Relaxed structures: Pt3Te4

Biaxial strain was applied to Pt3Te4 in the (0001) plane. Positive strain is tensile. The atoms and the rest of the lattice relaxed, so that the only stress is the imposed one.

Pt3Te4 (R-3m), relaxed in PBE+D3(BJ) (VASP):
{"group": "R-3m", "cell": {"a": 4.002, "c": 34.817}, "sites": [["Pt", "3b", 0, 0, 0.5], ["Pt", "6c", 0, 0, 0.3541], ["Te", "6c", 0, 0, 0.0559], ["Te", "6c", 0, 0, 0.2063]]}

Pt3Te4 (R-3m), +1% biaxial strain in the (0001) plane, relaxed in PBE+D3(BJ) (VASP):
{"group": "R-3m", "cell": {"a": 4.042, "c": 34.415}, "sites": [["Pt", "3b", 0, 0, 0.5], ["Pt", "6c", 0, 0, 0.354], ["Te", "6c", 0, 0, 0.0556], ["Te", "6c", 0, 0, 0.2061]]}

Pt3Te4 (R-3m), +1% biaxial strain in the (0001) plane, relaxed in r2SCAN+rVV10 (VASP):
{"group": "R-3m", "cell": {"a": 4.041, "c": 35.628}, "sites": [["Pt", "3b", 0, 0, 0.5], ["Pt", "6c", 0, 0, 0.3536], ["Te", "6c", 0, 0, 0.0538], ["Te", "6c", 0, 0, 0.2049]]}

Pt3Te4 (R-3m), +2% biaxial strain in the (0001) plane, relaxed in PBE+D3(BJ) (VASP):
{"group": "R-3m", "cell": {"a": 4.082, "c": 34.031}, "sites": [["Pt", "3b", 0, 0, 0.5], ["Pt", "6c", 0, 0, 0.354], ["Te", "6c", 0, 0, 0.0553], ["Te", "6c", 0, 0, 0.206]]}

Pt3Te4 (R-3m), +2% biaxial strain in the (0001) plane, relaxed in r2SCAN+rVV10 (VASP):
{"group": "R-3m", "cell": {"a": 4.081, "c": 35.231}, "sites": [["Pt", "3b", 0, 0, 0.5], ["Pt", "6c", 0, 0, 0.3536], ["Te", "6c", 0, 0, 0.0536], ["Te", "6c", 0, 0, 0.2048]]}

Pt3Te4 (R-3m), +3% biaxial strain in the (0001) plane, relaxed in PBE+D3(BJ) (VASP):
{"group": "R-3m", "cell": {"a": 4.122, "c": 33.664}, "sites": [["Pt", "3b", 0, 0, 0.5], ["Pt", "6c", 0, 0, 0.3539], ["Te", "6c", 0, 0, 0.055], ["Te", "6c", 0, 0, 0.2058]]}

Pt3Te4 (R-3m), +3% biaxial strain in the (0001) plane, relaxed in r2SCAN+rVV10 (VASP):
{"group": "R-3m", "cell": {"a": 4.121, "c": 34.843}, "sites": [["Pt", "3b", 0, 0, 0.5], ["Pt", "6c", 0, 0, 0.3536], ["Te", "6c", 0, 0, 0.0534], ["Te", "6c", 0, 0, 0.2047]]}

Pt3Te4 (R-3m), +3% biaxial strain in the (0001) plane, other dimensions held, relaxed in PBE+D3(BJ) (VASP):
{"group": "R-3m", "cell": {"a": 4.122, "c": 34.817}, "sites": [["Pt", "3b", 0, 0, 0.5], ["Pt", "6c", 0, 0, 0.3536], ["Te", "6c", 0, 0, 0.0539], ["Te", "6c", 0, 0, 0.205]]}

Pt3Te4 (R-3m), +3% biaxial strain in the (0001) plane, other dimensions held, relaxed in r2SCAN+rVV10 (VASP):
{"group": "R-3m", "cell": {"a": 4.121, "c": 36.052}, "sites": [["Pt", "3b", 0, 0, 0.5], ["Pt", "6c", 0, 0, 0.3532], ["Te", "6c", 0, 0, 0.052], ["Te", "6c", 0, 0, 0.2037]]}
